Relaxed structures from a DFT study of Fe on Hf's site in HfZrO4 (Cmmm)

They can include metastable forms and reference structures, such as a clean host or a free molecule. Learned potentials proposed many of the starting structures, and made any amorphous part.

A periodic cell (FeHf11O48Zr12, charge -2, atomic moments summing to 3.9 μB), relaxed in r2SCAN:
72
Lattice="6.855 -6.8707 0 -6.855 -6.8707 0 0 0 -9.7154" pbc="T T T"
O 4.754 -6.873 -9.713
Zr -0.001 -10.351 -8.095
O -3.44 -8.99 -8.095
O 3.439 -8.992 -8.094
O 0.001 -8.191 -8.096
Zr -3.487 -6.872 -8.125
Zr 3.485 -6.871 -8.122
O 0 -5.553 -8.096
O -3.439 -4.752 -8.094
O 3.44 -4.753 -8.095
Zr 0.001 -3.392 -8.095
O -0.004 -12.366 -8.009
O -0.007 -1.377 -8.011
O -1.356 -10.272 -6.466
O 1.357 -10.272 -6.466
O -4.766 -6.874 -6.462
O -2.085 -6.872 -6.487
Hf 0 -6.872 -6.489
O 2.085 -6.873 -6.484
O 4.765 -6.872 -6.461
O -1.356 -3.471 -6.466
O 1.357 -3.47 -6.467
Hf -3.427 -3.437 -6.476
Hf 3.428 -3.436 -6.479
Hf 0 -0.001 -6.517
O 0.001 -12.403 -4.858
Zr 0.001 -10.322 -4.858
O -3.441 -8.988 -4.858
O 3.443 -8.985 -4.858
O 0 -8.192 -4.858
Zr -3.399 -6.873 -4.86
Zr 3.401 -6.871 -4.857
O 0.001 -5.553 -4.858
O -3.442 -4.759 -4.859
O 3.442 -4.757 -4.858
Zr 0.001 -3.422 -4.858
O 0 -1.341 -4.858
O -4.764 -6.872 -3.255
O 4.767 -6.87 -3.254
O 1.357 -3.472 -3.25
O -1.355 -10.274 -3.249
O 1.357 -10.273 -3.25
O -2.084 -6.872 -3.233
Hf 0.001 -6.872 -3.226
O 2.087 -6.872 -3.23
O -1.355 -3.472 -3.249
Hf -3.426 -3.437 -3.241
Hf 3.429 -3.437 -3.237
Hf 0.001 -0.002 -3.2
O 0.008 -12.367 -1.705
O 0.005 -1.378 -1.707
Zr 0.001 -10.352 -1.621
O -3.438 -8.991 -1.621
O 3.441 -8.992 -1.622
O 0.002 -8.191 -1.62
Zr -3.484 -6.873 -1.594
Zr 3.488 -6.872 -1.591
O 0.001 -5.553 -1.62
O -3.438 -4.753 -1.622
O 3.442 -4.754 -1.621
Zr 0.003 -3.393 -1.62
O -1.35 -10.296 0
O 1.352 -10.296 0
O -4.752 -6.871 -0.004
O -2.085 -6.872 0
Hf 0.001 -6.872 0
O 2.087 -6.872 0
Hf -3.426 -3.437 0
O -1.35 -3.448 -0.001
O 1.351 -3.448 0
Hf 3.428 -3.437 0
Fe 0.001 -0.001 -0.001

A periodic cell (FeHf11O48Zr12, atomic moments summing to 3.9 μB), relaxed in r2SCAN:
72
Lattice="6.855 -6.8707 0 -6.855 -6.8707 0 0 0 -9.7154" pbc="T T T"
O 0 -1.251 -8.262
O 0 -12.485 -8.249
Zr 0.001 -10.319 -8.112
O -3.412 -8.99 -8.092
O 3.414 -8.99 -8.093
O 0 -8.207 -8.095
Zr -3.456 -6.872 -8.119
Zr 3.459 -6.872 -8.119
O 0 -5.535 -8.095
O -3.412 -4.754 -8.092
O 3.414 -4.755 -8.092
Zr 0.001 -3.427 -8.113
O -1.338 -10.359 -6.487
O 1.34 -10.357 -6.488
Hf -6.854 -6.869 -6.516
O -4.788 -6.874 -6.483
O -2.078 -6.872 -6.472
Hf 0.001 -6.874 -6.475
O 2.08 -6.872 -6.472
O 4.789 -6.874 -6.482
Hf -3.427 -3.436 -6.48
O -1.337 -3.382 -6.49
O 1.339 -3.383 -6.49
Hf 3.429 -3.436 -6.48
O 0.001 -12.441 -4.859
Zr 0.001 -10.33 -4.857
O -3.409 -8.986 -4.857
O 3.411 -8.986 -4.857
O 0.001 -8.209 -4.857
Zr -3.411 -6.872 -4.858
Zr 3.413 -6.872 -4.858
O 0.001 -5.535 -4.859
O -3.409 -4.758 -4.859
O 3.41 -4.758 -4.859
Zr 0.001 -3.414 -4.859
O 0.001 -1.303 -4.856
O -1.337 -10.361 -3.226
O 1.339 -10.362 -3.226
O -4.788 -6.871 -3.234
O -2.078 -6.872 -3.244
Hf 0.001 -6.871 -3.241
O 2.08 -6.872 -3.244
O 4.789 -6.87 -3.233
Hf -3.427 -3.438 -3.236
O -1.338 -3.387 -3.229
O 1.34 -3.386 -3.229
Hf 3.428 -3.438 -3.236
Hf 0.001 -0.004 -3.199
Zr 0.001 -10.317 -1.602
O -3.413 -8.99 -1.624
O 3.414 -8.99 -1.625
O 0.001 -8.208 -1.621
Zr -3.458 -6.872 -1.597
Zr 3.458 -6.873 -1.597
O 0.001 -5.537 -1.621
O -3.412 -4.755 -1.623
O 3.413 -4.755 -1.624
Zr 0 -3.424 -1.605
O 0.002 -12.492 -1.454
O 0.002 -1.259 -1.466
O -1.347 -10.298 0
O 1.348 -10.298 0
O -4.746 -6.872 0
O -2.072 -6.872 -0.001
Hf 0.001 -6.872 -0.001
O 2.074 -6.872 0
O 4.748 -6.872 -0.001
Hf -3.427 -3.437 -0.001
O -1.347 -3.446 -0.001
O 1.348 -3.446 0
Hf 3.428 -3.437 -0.001
Fe 0.001 0 0

A periodic cell (FeHf11O48Zr12, charge +2, atomic moments summing to 3.8 μB), relaxed in r2SCAN:
72
Lattice="6.855 -6.8707 0 -6.855 -6.8707 0 0 0 -9.7154" pbc="T T T"
O -4.931 -6.872 -9.714
O 0 -12.502 -8.287
O 0 -1.244 -8.283
Zr 0.002 -10.296 -8.113
O -3.434 -8.98 -8.1
O 3.434 -8.979 -8.1
O 0.001 -8.201 -8.101
Zr -3.451 -6.872 -8.087
Zr 3.453 -6.872 -8.088
O 0.001 -5.542 -8.099
O -3.434 -4.764 -8.1
O 3.434 -4.765 -8.1
Zr 0.001 -3.442 -8.113
O -1.338 -10.362 -6.491
O 1.339 -10.362 -6.492
O -4.795 -6.872 -6.481
O -2.093 -6.873 -6.493
Hf 0 -6.872 -6.476
O 2.095 -6.872 -6.492
O 4.796 -6.872 -6.481
Hf -3.427 -3.437 -6.478
O -1.338 -3.383 -6.49
O 1.339 -3.383 -6.491
Hf 3.428 -3.437 -6.478
Hf 0.001 -0.004 -6.497
O 0.001 -12.446 -4.858
Zr 0.001 -10.322 -4.858
O -3.399 -8.983 -4.858
O 3.401 -8.983 -4.858
O 0.001 -8.201 -4.858
Zr -3.421 -6.872 -4.858
Zr 3.422 -6.872 -4.858
O 0.001 -5.544 -4.858
O -3.398 -4.761 -4.858
O 3.4 -4.761 -4.858
Zr 0.001 -3.426 -4.858
O 0.001 -1.299 -4.858
O -1.338 -10.362 -3.224
O 1.34 -10.362 -3.225
O -4.794 -6.872 -3.235
O -2.093 -6.873 -3.224
Hf 0.001 -6.872 -3.241
O 2.094 -6.872 -3.223
O 4.796 -6.872 -3.236
Hf -3.426 -3.437 -3.238
O -1.338 -3.383 -3.225
O 1.34 -3.383 -3.226
Hf 3.429 -3.437 -3.238
Hf 0.001 -0.004 -3.217
Zr 0.001 -10.296 -1.603
O -3.433 -8.979 -1.616
O 3.436 -8.98 -1.617
O 0.001 -8.201 -1.615
Zr -3.451 -6.872 -1.628
Zr 3.452 -6.872 -1.629
O 0.001 -5.542 -1.617
O -3.432 -4.766 -1.616
O 3.435 -4.765 -1.616
Zr 0 -3.442 -1.603
O 0.001 -12.502 -1.428
O 0.001 -1.245 -1.434
Fe 0.001 -13.739 0
O -1.347 -10.292 0
O 1.348 -10.292 -0.001
O -2.117 -6.872 0
Hf 0.001 -6.868 -0.001
O 2.119 -6.872 0
O 4.933 -6.872 -0.002
O -1.347 -3.452 0
O 1.348 -3.452 -0.001
Hf -3.427 -3.437 -0.001
Hf 3.428 -3.437 -0.001

A periodic cell (FeHf11O48Zr12, charge -4), relaxed in r2SCAN:
72
Lattice="6.855 -6.8707 0 -6.855 -6.8707 0 0 0 -9.7154" pbc="T T T"
Fe 0.018 -1.054 -9.714
Zr 0.011 -3.278 -8.192
Zr 0.006 -10.286 -8.095
O -3.442 -9.038 -8.091
O 3.458 -9.037 -8.089
O 0.003 -8.12 -8.111
Zr -3.533 -6.931 -8.13
Zr 3.55 -6.93 -8.128
O 0.002 -5.512 -8.087
O -3.541 -4.807 -8.09
O 3.553 -4.807 -8.089
O 0.003 -12.228 -7.888
O -0.014 -1.316 -7.789
Hf 0.004 -13.601 -6.487
O -1.36 -10.177 -6.451
O 1.373 -10.177 -6.453
O -2.087 -6.888 -6.506
O 2.094 -6.888 -6.51
Hf 0.005 -6.791 -6.507
Hf -3.407 -3.478 -6.476
O -1.366 -3.459 -6.463
O 1.379 -3.452 -6.468
Hf 3.421 -3.479 -6.476
O -4.75 -6.862 -6.439
O 4.756 -6.851 -6.431
O 0.007 -12.283 -4.857
Zr 0.008 -10.201 -4.857
O -3.438 -9.008 -4.858
O 3.45 -9.009 -4.858
O 0.006 -8.109 -4.858
Zr -3.37 -6.913 -4.857
Zr 3.372 -6.912 -4.857
O 0.009 -5.502 -4.857
O -3.441 -4.789 -4.857
O 3.442 -4.787 -4.857
Zr 0.005 -3.323 -4.858
O 0.006 -1.273 -4.858
O -1.36 -10.176 -3.264
O 1.374 -10.174 -3.263
O -4.75 -6.864 -3.277
O 4.755 -6.853 -3.284
O -1.366 -3.458 -3.252
Hf 0.004 -13.603 -3.23
O -2.088 -6.887 -3.209
O 2.094 -6.89 -3.205
Hf 0.004 -6.792 -3.209
Hf -3.407 -3.477 -3.239
Hf 3.422 -3.477 -3.239
O 1.379 -3.449 -3.247
O -0.018 -1.313 -1.922
O 0.008 -12.227 -1.831
Zr 0.007 -10.285 -1.62
O -3.442 -9.038 -1.624
O 3.458 -9.037 -1.625
O 0.002 -8.12 -1.604
Zr -3.536 -6.931 -1.585
Zr 3.549 -6.93 -1.585
O 0.004 -5.512 -1.629
O -3.541 -4.807 -1.626
O 3.553 -4.807 -1.627
Zr 0.011 -3.277 -1.523
O -1.334 -10.248 0
O 1.348 -10.245 0
O -4.821 -7.175 0
O 4.826 -7.165 0.001
O -2.122 -6.84 0
Hf 0.007 -6.772 0
O 2.132 -6.842 0
O -1.437 -3.7 -0.001
O 1.454 -3.712 0
Hf -3.437 -3.497 0
Hf 3.451 -3.5 0

A periodic cell (FeHf11O48Zr12, charge -4, atomic moments summing to 2.3 μB), relaxed in r2SCAN:
72
Lattice="6.855 -6.8707 0 -6.855 -6.8707 0 0 0 -9.7154" pbc="T T T"
O 1.356 -10.271 -9.696
O -4.756 -6.872 -9.687
O 2.084 -6.873 -9.705
O 1.356 -3.47 -9.711
Zr -0.02 -10.346 -8.103
O -3.442 -8.996 -8.093
O 3.462 -8.993 -8.095
O -0.011 -8.186 -8.093
Zr -3.463 -6.871 -8.118
Zr 3.522 -6.873 -8.125
O -0.003 -5.557 -8.094
O 3.461 -4.751 -8.095
O -3.44 -4.749 -8.093
Zr -0.006 -3.396 -8.103
O -0.016 -12.339 -7.975
O -0.004 -1.404 -7.976
O -1.359 -10.262 -6.452
O 1.356 -10.265 -6.471
Hf 3.425 -10.306 -6.478
Hf -6.845 -6.872 -6.535
O -4.758 -6.872 -6.462
O -2.072 -6.872 -6.479
Hf 0.01 -6.872 -6.487
O 2.086 -6.872 -6.496
O -1.355 -3.48 -6.463
O 1.355 -3.481 -6.465
Hf 3.426 -3.438 -6.478
O 4.774 -6.874 -6.442
O 0.001 -12.404 -4.859
Zr 0.002 -10.332 -4.858
O -3.434 -8.99 -4.858
O 3.436 -8.99 -4.858
O 0.002 -8.192 -4.858
Zr -3.395 -6.873 -4.853
Zr 3.397 -6.872 -4.863
O 0 -5.551 -4.858
O -3.433 -4.755 -4.859
O 3.435 -4.755 -4.857
Zr -0.001 -3.412 -4.858
O 0 -1.342 -4.857
O 1.361 -10.263 -3.263
O -4.772 -6.873 -3.274
O 4.76 -6.87 -3.254
O 1.357 -3.481 -3.255
Hf -3.424 -10.307 -3.238
O -1.354 -10.265 -3.248
O -2.084 -6.873 -3.219
Hf -0.009 -6.872 -3.229
O 2.073 -6.871 -3.237
Hf 6.846 -6.871 -3.179
O -1.354 -3.482 -3.248
Hf -3.424 -3.438 -3.238
O 0.017 -12.339 -1.739
O 0.007 -1.406 -1.742
Zr 0.02 -10.346 -1.614
O -3.461 -8.993 -1.622
O 3.444 -8.996 -1.624
O 0.012 -8.186 -1.623
Zr -3.521 -6.873 -1.591
Zr 3.465 -6.872 -1.599
O 0.006 -5.558 -1.622
O -3.459 -4.751 -1.62
O 3.441 -4.75 -1.623
Zr 0.008 -3.398 -1.613
O -1.355 -10.271 -0.019
Fe -6.854 -6.87 -0.003
O -2.082 -6.872 -0.011
Hf 0.001 -6.872 0
O 4.757 -6.872 -0.028
O -1.354 -3.47 -0.006
Hf -3.427 -3.436 0
Hf 3.429 -3.437 -0.001

A periodic cell (FeHf11O48Zr12, charge -3, atomic moments summing to 3.1 μB), relaxed in r2SCAN:
72
Lattice="6.855 -6.8707 0 -6.855 -6.8707 0 0 0 -9.7154" pbc="T T T"
O 1.354 -10.284 -9.711
O -4.758 -6.872 -9.693
O 2.094 -6.872 -9.712
O 1.354 -3.46 -9.71
Zr -0.007 -10.353 -8.096
O -3.441 -8.992 -8.094
O 3.456 -8.991 -8.097
O -0.003 -8.188 -8.097
Zr -3.475 -6.872 -8.112
Zr 3.511 -6.872 -8.115
O -0.003 -5.556 -8.097
O -3.441 -4.752 -8.094
O 3.456 -4.754 -8.097
Zr -0.006 -3.391 -8.096
O 0.008 -12.345 -7.967
O 0.007 -1.399 -7.967
O -1.359 -10.263 -6.462
O 1.359 -10.257 -6.465
Hf 3.426 -10.306 -6.477
Hf -6.849 -6.872 -6.523
O -4.757 -6.872 -6.458
O -2.076 -6.872 -6.48
Hf 0.007 -6.872 -6.489
O 2.084 -6.872 -6.492
O -1.358 -3.481 -6.462
O 1.359 -3.487 -6.465
Hf 3.425 -3.438 -6.478
O 4.771 -6.872 -6.45
O 0.001 -12.401 -4.858
Zr 0.001 -10.328 -4.858
O -3.441 -8.989 -4.859
O 3.443 -8.988 -4.857
O 0.001 -8.19 -4.858
Zr -3.392 -6.872 -4.855
Zr 3.393 -6.872 -4.861
O 0.001 -5.554 -4.858
O -3.441 -4.756 -4.859
O 3.443 -4.755 -4.857
Zr 0.001 -3.416 -4.858
O 0.001 -1.343 -4.858
O -1.357 -10.257 -3.251
O 1.36 -10.263 -3.254
O -4.769 -6.872 -3.266
O 4.759 -6.872 -3.259
O -1.357 -3.487 -3.251
O 1.36 -3.481 -3.254
Hf -3.424 -10.306 -3.238
O -2.083 -6.872 -3.224
Hf -0.005 -6.872 -3.227
O 2.078 -6.872 -3.236
Hf 6.85 -6.872 -3.194
Hf -3.424 -3.438 -3.239
O -0.006 -12.345 -1.749
O -0.006 -1.399 -1.75
Zr 0.008 -10.352 -1.62
O -3.454 -8.991 -1.619
O 3.443 -8.992 -1.622
O 0.005 -8.188 -1.619
Zr -3.509 -6.872 -1.601
Zr 3.476 -6.872 -1.604
O 0.005 -5.556 -1.619
O -3.454 -4.753 -1.619
O 3.443 -4.752 -1.622
Zr 0.008 -3.391 -1.619
O -1.353 -10.284 -0.005
O -2.092 -6.872 -0.004
Hf 0.001 -6.872 0
O 4.76 -6.873 -0.022
O -1.353 -3.46 -0.005
Hf -3.427 -3.437 0
Hf 3.428 -3.437 0
Fe 0.001 -0.001 -0.001

A periodic cell (FeHf11O48Zr12, charge -1, atomic moments summing to 4.8 μB), relaxed in r2SCAN:
72
Lattice="6.855 -6.8707 0 -6.855 -6.8707 0 0 0 -9.7154" pbc="T T T"
O 0.001 -12.418 -8.103
Zr 0.001 -10.345 -8.105
O -3.435 -8.987 -8.096
O 3.436 -8.987 -8.096
O 0.001 -8.198 -8.098
Zr -3.473 -6.872 -8.115
Zr 3.474 -6.872 -8.114
O 0.001 -5.546 -8.096
O -3.435 -4.756 -8.094
O 3.436 -4.757 -8.093
Zr 0.001 -3.398 -8.102
O 0.001 -1.327 -8.106
Hf -3.426 -10.305 -6.478
O -1.348 -10.305 -6.477
O 1.35 -10.304 -6.477
O -4.773 -6.878 -6.467
O -2.086 -6.873 -6.486
Hf 0.001 -6.873 -6.49
O 2.087 -6.873 -6.486
O 4.774 -6.878 -6.467
Hf -3.427 -3.434 -6.478
O -1.348 -3.435 -6.475
O 1.35 -3.435 -6.475
Hf 0.001 -0.003 -6.514
O 0.001 -12.418 -4.864
Zr 0.001 -10.319 -4.859
O -3.425 -8.986 -4.855
O 3.427 -8.986 -4.855
O 0.001 -8.196 -4.857
Zr -3.405 -6.872 -4.858
Zr 3.407 -6.872 -4.858
O 0.001 -5.548 -4.86
O -3.425 -4.758 -4.861
O 3.427 -4.758 -4.861
Zr 0.001 -3.425 -4.856
O 0.001 -1.325 -4.852
O -1.348 -10.309 -3.241
O 1.35 -10.309 -3.241
Hf -6.854 -6.87 -3.201
O -4.773 -6.867 -3.249
O -2.085 -6.871 -3.23
Hf 0.001 -6.871 -3.226
O 2.087 -6.872 -3.23
O 4.774 -6.866 -3.249
Hf -3.426 -3.439 -3.238
O -1.349 -3.44 -3.239
O 1.35 -3.439 -3.239
Hf 3.428 -3.44 -3.238
O 0 -12.416 -1.61
Zr 0.001 -10.346 -1.614
O -3.435 -8.988 -1.623
O 3.436 -8.988 -1.623
O 0.001 -8.198 -1.62
Zr -3.473 -6.872 -1.602
Zr 3.474 -6.872 -1.602
O 0.001 -5.546 -1.618
O -3.435 -4.757 -1.62
O 3.436 -4.757 -1.62
Zr 0.001 -3.399 -1.611
O 0.001 -1.326 -1.613
O -1.35 -10.295 0
O 1.352 -10.295 -0.001
O -4.799 -6.872 -0.001
O -2.094 -6.872 0
Hf 0.001 -6.872 0
O 2.095 -6.872 0
O 4.8 -6.872 0
Hf -3.427 -3.437 -0.001
O -1.35 -3.449 0
O 1.352 -3.449 0
Hf 3.428 -3.437 -0.001
Fe 0.001 0 0

A periodic cell (FeHf11O48Zr12, charge +1, atomic moments summing to 2.9 μB), relaxed in r2SCAN:
72
Lattice="6.855 -6.8707 0 -6.855 -6.8707 0 0 0 -9.7154" pbc="T T T"
O 0.001 -12.503 -8.286
O 0.001 -1.24 -8.285
Zr 0.001 -10.304 -8.116
O -3.426 -8.983 -8.095
O 3.427 -8.983 -8.096
O 0.001 -8.202 -8.099
Zr -3.467 -6.872 -8.101
Zr 3.469 -6.872 -8.101
O 0.001 -5.54 -8.1
O -3.425 -4.761 -8.096
O 3.426 -4.761 -8.096
Zr 0.001 -3.436 -8.116
O -1.336 -10.366 -6.491
O 1.338 -10.365 -6.491
O -4.793 -6.871 -6.48
O -2.091 -6.873 -6.491
Hf 0 -6.872 -6.478
O 2.092 -6.872 -6.491
O 4.795 -6.871 -6.479
Hf -3.426 -3.437 -6.481
O -1.336 -3.379 -6.49
O 1.337 -3.379 -6.49
Hf 3.428 -3.437 -6.481
Hf 0.001 -0.003 -6.502
O 0.001 -12.447 -4.859
Zr 0.001 -10.323 -4.859
O -3.4 -8.984 -4.858
O 3.401 -8.984 -4.858
O 0.001 -8.202 -4.859
Zr -3.408 -6.872 -4.858
Zr 3.41 -6.872 -4.858
O 0.001 -5.542 -4.858
O -3.399 -4.76 -4.858
O 3.401 -4.761 -4.858
Zr 0.001 -3.421 -4.857
O 0.001 -1.296 -4.857
O -1.335 -10.365 -3.226
O 1.337 -10.365 -3.226
Hf -6.854 -6.87 -3.214
O -4.793 -6.873 -3.237
O -2.091 -6.872 -3.225
Hf 0.001 -6.872 -3.238
O 2.092 -6.872 -3.225
O 4.795 -6.873 -3.236
Hf -3.427 -3.437 -3.235
O -1.336 -3.379 -3.225
O 1.338 -3.378 -3.226
Hf 3.429 -3.437 -3.235
Zr 0.001 -10.308 -1.6
O -3.425 -8.983 -1.62
O 3.427 -8.983 -1.621
O 0.001 -8.204 -1.616
Zr -3.468 -6.872 -1.615
Zr 3.469 -6.872 -1.615
O 0.001 -5.542 -1.617
O -3.426 -4.761 -1.621
O 3.427 -4.762 -1.621
Zr 0.001 -3.44 -1.601
O 0.001 -12.504 -1.431
O 0.001 -1.241 -1.43
O -1.346 -10.293 0.001
O 1.348 -10.293 0.001
O -4.889 -6.872 0
O -2.113 -6.872 -0.001
Hf 0.001 -6.872 -0.001
O 2.114 -6.872 0
O 4.891 -6.872 0
O -1.346 -3.45 -0.002
O 1.348 -3.451 -0.001
Hf -3.427 -3.437 -0.001
Hf 3.428 -3.437 -0.001
Fe 0.001 -0.001 0

A periodic cell (FeHf11O48Zr12, charge -3, atomic moments summing to 3.1 μB), relaxed in r2SCAN:
72
Lattice="6.855 -6.8707 0 -6.855 -6.8707 0 0 0 -9.7154" pbc="T T T"
Hf -3.417 -10.293 -9.703
O -1.347 -10.262 -9.7
O 1.366 -10.266 -9.706
O -2.068 -6.859 -9.679
Hf 0.011 -6.858 -9.703
O 2.106 -6.858 -9.702
O 4.782 -6.856 -9.712
O -1.347 -3.453 -9.7
O 1.367 -3.451 -9.707
Hf -3.416 -3.425 -9.704
Fe -6.809 -6.852 -9.503
Zr 0.012 -10.309 -8.084
O -3.463 -8.977 -8.084
O 3.466 -8.977 -8.081
O 0.021 -8.171 -8.081
Zr -3.547 -6.858 -8.122
Zr 3.513 -6.858 -8.103
O 0.022 -5.545 -8.081
O -3.462 -4.739 -8.083
O 3.466 -4.739 -8.081
Zr 0.014 -3.406 -8.083
O -0.001 -12.294 -7.916
O 0.001 -1.42 -7.923
Hf -3.417 -10.289 -6.462
Hf -6.844 -6.86 -6.513
O -2.077 -6.859 -6.486
Hf -0.002 -6.859 -6.47
O 2.095 -6.859 -6.476
Hf -3.417 -3.425 -6.462
O -1.352 -10.227 -6.446
O 1.374 -10.234 -6.445
O -4.768 -6.858 -6.405
O 4.771 -6.86 -6.43
O -1.351 -3.487 -6.447
O 1.373 -3.481 -6.445
Zr -3.38 -6.858 -4.852
O 0.006 -12.382 -4.833
Zr 0.01 -10.326 -4.847
O -3.438 -8.976 -4.843
O 3.459 -8.973 -4.846
O 0.018 -8.175 -4.844
Zr 3.404 -6.858 -4.841
O 0.017 -5.542 -4.844
O -3.436 -4.74 -4.843
O 3.458 -4.744 -4.846
Zr 0.01 -3.394 -4.845
O 0.006 -1.335 -4.833
Hf -3.416 -10.294 -3.228
O -1.35 -10.243 -3.24
O 1.371 -10.243 -3.235
Hf -6.825 -6.858 -3.162
O -4.74 -6.858 -3.24
O -2.056 -6.858 -3.239
Hf 0.022 -6.859 -3.212
O 2.1 -6.858 -3.213
O 4.777 -6.859 -3.246
O -1.349 -3.474 -3.239
O 1.371 -3.475 -3.235
Hf -3.416 -3.423 -3.227
O -0.001 -12.325 -1.734
O 0 -1.393 -1.737
Zr 0.007 -10.352 -1.607
O -3.419 -8.983 -1.61
O 3.457 -8.978 -1.607
O 0.011 -8.175 -1.604
Zr -3.43 -6.859 -1.573
Zr 3.521 -6.859 -1.572
O 0.011 -5.542 -1.605
O -3.419 -4.733 -1.61
O 3.458 -4.739 -1.607
Zr 0.008 -3.365 -1.603
O -4.77 -6.856 -0.068

A periodic cell (FeHf23O96Zr24, charge -2, atomic moments summing to 3.9 μB), relaxed in r2SCAN:
144
Lattice="-13.71 0 0 -6.855 -6.8707 9.7154 -6.855 6.8707 9.7154" pbc="T T T"
O -11.626 0 0
O -8.943 0 0
Hf -6.855 0 0
O -4.767 0 0
O -2.084 0 0
Fe 0 0 0
Zr -10.338 0 1.595
Zr -3.371 0 1.595
Hf -13.71 0 3.17
O -11.624 0 3.249
O -8.938 0 3.229
Hf -6.855 0 3.24
O -4.772 0 3.228
O -15.796 0 3.251
Zr -10.27 0 4.839
Zr -3.44 0 4.84
Zr -13.71 -3.431 4.852
Zr -6.855 -3.44 4.863
O -17.132 -2.114 4.854
O -10.288 -2.114 4.854
O -13.71 -1.332 4.87
O -6.855 -1.321 4.852
O -13.71 1.332 4.87
O -6.855 1.32 4.852
O -17.131 2.113 4.854
O -10.288 2.113 4.854
Zr -13.71 3.43 4.852
Zr -6.855 3.44 4.863
Hf -13.71 0 6.449
Hf -17.14 -3.433 6.478
O -15.057 -3.438 6.481
O -12.363 -3.439 6.481
Hf -10.28 -3.433 6.477
O -8.209 -3.404 6.466
O -5.501 -3.403 6.466
O -15.796 0 6.474
O -11.624 0 6.474
O -8.941 0 6.478
Hf -6.855 0 6.496
O -4.769 0 6.478
Hf -17.14 3.433 6.477
O -15.057 3.438 6.481
O -12.363 3.438 6.482
Hf -10.279 3.433 6.477
O -8.209 3.404 6.466
O -5.501 3.403 6.466
O -6.852 -5.487 7.999
O -6.852 5.487 7.998
O -13.71 -5.544 8.102
O -17.144 -4.752 8.095
O -10.275 -4.752 8.095
Zr -6.855 -3.481 8.102
Zr -13.71 -3.433 8.096
O -17.129 -2.11 8.098
O -10.292 -2.11 8.097
O -13.71 -1.321 8.096
O -6.855 -1.318 8.094
Zr -17.137 0 8.095
Zr -10.284 0 8.095
O -13.71 1.321 8.096
O -6.855 1.318 8.094
O -17.128 2.11 8.098
O -10.291 2.11 8.097
Zr -13.71 3.433 8.096
Zr -6.854 3.481 8.102
O -17.145 4.752 8.095
O -10.275 4.752 8.095
O -13.71 5.544 8.101
O -19.212 -3.417 9.716
Hf -17.143 -3.437 9.716
O -15.057 -3.434 9.715
O -12.363 -3.434 9.716
Hf -10.277 -3.437 9.716
O -8.208 -3.416 9.715
O -18.477 0 9.716
O -15.788 0 9.715
Hf -13.71 0 9.716
O -11.632 0 9.716
O -8.943 0 9.715
Hf -6.855 0 9.716
O -19.212 3.416 9.716
Hf -17.143 3.437 9.715
O -15.057 3.434 9.715
O -12.363 3.434 9.716
Hf -10.277 3.437 9.716
O -8.208 3.417 9.715
O -13.71 -5.545 11.329
O -17.145 -4.752 11.336
O -10.275 -4.752 11.336
Zr -20.565 -3.481 11.329
Zr -13.71 -3.433 11.335
O -17.128 -2.11 11.334
O -10.291 -2.11 11.334
O -20.565 -1.318 11.337
O -13.71 -1.322 11.335
Zr -17.136 0 11.336
Zr -10.283 0 11.336
O -20.565 1.318 11.337
O -13.71 1.321 11.335
O -17.128 2.11 11.334
O -10.291 2.11 11.333
Zr -13.71 3.433 11.335
Zr -20.565 3.481 11.329
O -17.145 4.752 11.336
O -10.275 4.752 11.336
O -13.71 5.544 11.329
O -20.567 -5.487 11.433
O -20.567 5.487 11.432
O -15.057 -3.438 12.95
O -12.363 -3.439 12.95
Hf -20.565 0 12.935
O -15.057 3.438 12.949
O -12.363 3.438 12.95
O -21.919 -3.403 12.965
O -19.211 -3.404 12.965
Hf -17.14 -3.433 12.953
Hf -10.28 -3.433 12.954
O -22.65 0 12.953
O -18.479 0 12.953
O -15.796 0 12.957
Hf -13.71 0 12.982
O -11.624 0 12.957
O -21.919 3.403 12.965
O -19.211 3.404 12.965
Hf -17.14 3.433 12.954
Hf -10.28 3.433 12.954
O -17.132 -2.114 14.577
O -10.288 -2.114 14.577
O -20.565 -1.32 14.579
O -13.709 -1.332 14.561
Zr -23.98 0 14.591
Zr -17.149 0 14.592
O -20.565 1.32 14.579
O -13.71 1.332 14.561
O -17.132 2.113 14.577
O -10.288 2.114 14.577
O -22.647 0 16.203
Hf -20.565 0 16.191
O -18.482 0 16.202
O -15.795 0 16.182
O -11.624 0 16.18
Hf -13.71 0 16.261
Zr -24.049 0 17.836
Zr -17.082 0 17.836
